Trigonal Ba2MnB2O6 from first principles

The starting structure is that of Ba2MgB2O6 (R-3m), with Mg replaced by Mn.

VASP relaxed the atoms and the lattice in PBE+U, with PBE PAW potentials (B, O, Mn_pv, Ba_sv_GW), a 520 eV cutoff, Gaussian smearing of 0.05 eV, U = 3.9 eV on Mn d and 4×4×3 k-points along the computed cell's own vectors. r2SCAN was run once at that geometry, with no U, from the same starting spins. The spins are collinear and spin–orbit coupling is left out, so no moment has an orbital part. An atom's moment is the part within a sphere round it, so the atoms' moments needn't add up to the cell's. In a test, such moments on V to Ni lay typically 0.2 to 0.4 μB from measured ordered moments. In a test, a search of spin orders like the one below ended with antiparallel spins for three in four known antiferromagnets, and with parallel ones for seven in eight ferromagnets.

Computing times, on virtual CPUs of a shared Intel Xeon server
Method | k-points | Work | Runs | Total CPU time
PBE+U (VASP) | 4×4×3 | 1 cell of 22 atoms, relaxed | 8 | 2.3 h
r2SCAN (VASP) | 4×4×3 | 1 cell of 22 atoms, fixed geometry | 1 | 42 min
A total includes any relaxation, mostly from another method's geometry, and further runs for band edges, spin states, other properties or references, whose cells and meshes can differ.

The PBE+U formation energy is against the pure elements, each relaxed by the same method but with no U on Mn. It includes the fitted corrections of Wang et al. (2021) that the Materials Project uses: −0.687 eV for each O and −1.668 eV for each Mn. In a test on known compounds, such values lay typically 0.05 eV per atom from measured enthalpies, and over 0.18 in one case of ten. It doesn't show whether the crystal is stable against other compounds.

The crystal is trigonal (R-3m). Its 22-atom cell in extended XYZ format, in Å:
22
Lattice="2.7247 -4.7194 0 -2.7247 -1.5731 -5.7038 5.4495 3.1463 -5.7038" pbc="T T T"
B 0 0 -7.071
B 2.725 1.573 -4.337
B 5.449 0 -7.071
B 0 -3.146 -4.337
O 4.24 -2.448 -4.342
O 3.934 2.271 -4.342
O 2.725 0.177 -4.342
O 2.725 -3.323 -7.066
O -1.209 -0.698 -7.066
O 1.209 -0.698 -7.066
O -1.209 -2.448 -4.342
O 1.209 -2.448 -4.342
O 0 -4.542 -4.342
O 5.449 1.396 -7.066
O 4.24 -0.698 -7.066
O 6.659 -0.698 -7.066
Mn 0 0 0
Mn 2.725 -1.573 -5.704
Ba 2.725 1.573 -7.581
Ba 0 0 -3.827
Ba 2.725 -1.573 -1.877
Ba 2.725 -1.573 -9.531

Spin moments in μB, in the same order of atoms:
PBE+U: 0.00 0.00 0.00 0.00 −0.02 0.02 −0.02 −0.02 0.02 −0.02 0.02 −0.02 0.02 0.02 −0.02 0.02 4.63 −4.63 0.00 0.00 0.00 0.00
r2SCAN: −0.01 −0.01 0.01 0.01 −0.03 0.02 −0.03 −0.03 0.02 −0.03 0.03 −0.02 0.03 0.03 −0.02 0.03 4.56 −4.56 0.00 0.00 0.00 0.00

Net spin moment of the 22-atom cell: PBE+U gives 0.00 μB, r2SCAN gives 0.00 μB
Formation energy: PBE+U gives −2.963 eV/atom
Volume: PBE+U gives 13.34 Å³ per atom

In PBE+U the state given has antiparallel spins that cancel, and a gap at the computed k-points. Its spins started with sizes of 5 μB on Mn. The cell was doubled to hold this order. The crystal was first relaxed from a start with parallel spins, and two other patterns of signs were then tried at that geometry. The lower lay 4 meV per atom of Mn below the first state, so it was relaxed in its turn and is the one given. The first had parallel spins, with a net moment of 10.00 μB for this cell. So small a difference leaves the true order open. The relaxation kept the symmetry of the atoms and their starting spins. Any distortions of under 0.02 Å were then averaged out.